Crystal record: K2SrZn2SeS3 (Cm)

This crystal was derived from K2SrZn2S4 (C2/m) by replacing 25% of the S by Se in an ordered pattern.

We optimised the atoms and lattice with plane-wave HSE06 in VASP, keeping the symmetry. For comparison we relaxed it with r2SCAN (VASP), the machine-learned potential SevenNet-0+D3(BJ) and PBEsol (GPAW).

Computing times, on virtual CPUs of a shared Intel Xeon server
Method | k-points | One run
HSE06 (VASP) | 4×2×4 | not given
PBEsol (GPAW) | 7×4×7 | 4.4 min on 6 CPUs
r2SCAN (VASP) | 7×4×7 | not given
SevenNet-0+D3(BJ) | n/a | under 1 s on 1 CPU
One run is the wall time to compute the 9-atom cell from scratch, at fixed geometry with those k-points, plus any analysis of its bands, orbitals and charges, which differs between methods. Semilocal runs correct the energies, forces and stresses of HSE06 (VASP) for a coarse k-mesh, and a single run's time leaves them out.

The formation energy's elemental references include the S8 molecule. The HSE06 k-mesh is coarse, which can put its gap about 0.05 eV off.

Property | Method and value
Band gap (eV) | HSE06 gives 3.12, r2SCAN gives 2.60, PBEsol gives 2.04
Formation energy (eV/atom) | HSE06 gives −1.348, r2SCAN gives −1.436, SevenNet-0+D3(BJ) gives −1.323, PBEsol gives −1.242
Volume per atom (Å³) | HSE06 gives 26.55, r2SCAN gives 26.13, SevenNet-0+D3(BJ) gives 25.24, PBEsol gives 25.22
Bulk modulus (GPa) | SevenNet-0+D3(BJ) gives 28
Harmonic-mean electron mass (m_e) | r2SCAN gives 0.294

In HSE06 the valence edge is mainly S p; the conduction edge is mainly Zn s and S s.

At 0 K, SevenNet-0+D3(BJ) finds no imaginary vibration in a supercell of 18 atoms.

data_K2SrZn2SeS3
_symmetry_space_group_name_H-M 'Cm'
_symmetry_Int_Tables_number 8
_cell_length_a 15.983
_cell_length_b 4.079
_cell_length_c 7.947
_cell_angle_alpha 90
_cell_angle_beta 112.71
_cell_angle_gamma 90
loop_
_atom_site_label
_atom_site_fract_x
_atom_site_fract_y
_atom_site_fract_z
Se1 0.7886 0 0.821
S1 0.2136 0 0.1583
S2 0.5269 0 0.764
S3 0.4733 0 0.2445
K1 0.8771 0 0.4494
K2 0.1147 0 0.5545
Zn1 0.6731 0 0.9719
Zn2 0.3288 0 0.0292
Sr1 0.004 0 0.0071